Relaxed structures: Al3P2As

Biaxial strain was applied to Al3P2As in the (001) plane. Positive strain is tensile. The atoms and the rest of the lattice relaxed, so that the only stress is the imposed one.

Al3P2As (Imm2), +0.8% biaxial strain in the (001) plane, relaxed in LDA (VASP):
{"group": "Imm2", "cell": {"a": 3.927, "b": 11.778, "c": 5.461}, "sites": [["Al", "2b", 0, 0.5, 0.9889], ["Al", "4d", 0, 0.1709, 0.0055], ["As", "2a", 0, 0, 0.7512], ["P", "4d", 0, 0.3326, 0.7494]]}

Al3P2As (Imm2), +1.6% biaxial strain in the (001) plane, relaxed in LDA (VASP):
{"group": "Imm2", "cell": {"a": 3.958, "b": 11.872, "c": 5.414}, "sites": [["Al", "2b", 0, 0.5, 0.0112], ["Al", "4d", 0, 0.1709, 0.9944], ["As", "2a", 0, 0, 0.2488], ["P", "4d", 0, 0.3326, 0.2506]]}

Al3P2As (Imm2), +2.4% biaxial strain in the (001) plane, relaxed in LDA (VASP):
{"group": "Imm2", "cell": {"a": 3.99, "b": 11.965, "c": 5.365}, "sites": [["Al", "2b", 0, 0.5, 0.0112], ["Al", "4d", 0, 0.1709, 0.9944], ["As", "2a", 0, 0, 0.2488], ["P", "4d", 0, 0.3326, 0.2506]]}

Al3P2As (Imm2), +2.4% biaxial strain in the (001) plane, other dimensions held, relaxed in LDA (VASP):
{"group": "Imm2", "cell": {"a": 3.99, "b": 11.965, "c": 5.507}, "sites": [["Al", "2b", 0, 0.5, 0.011], ["Al", "4d", 0, 0.1709, 0.9945], ["As", "2a", 0, 0, 0.2491], ["P", "4d", 0, 0.3326, 0.2504]]}
